Relaxed structures: ScNbSi4

In ScNbSi4, every Si atom was replaced by Ga, Ge or Sn. Each began in the structure of ScNbSi4, and the atoms and the lattice relaxed within its symmetry.

ScNbGe4 (F222), held on the lattice of ScNbSi4, relaxed in PBEsol (VASP):
{"group": "F222", "cell": {"a": 4.911, "b": 8.401, "c": 8.752}, "sites": [["Ge", "8f", 0, 0.1614, 0], ["Ge", "8i", 0.25, 0.0849, 0.25], ["Nb", "4d", 0.25, 0.25, 0.75], ["Sc", "4b", 0, 0, 0.5]]}
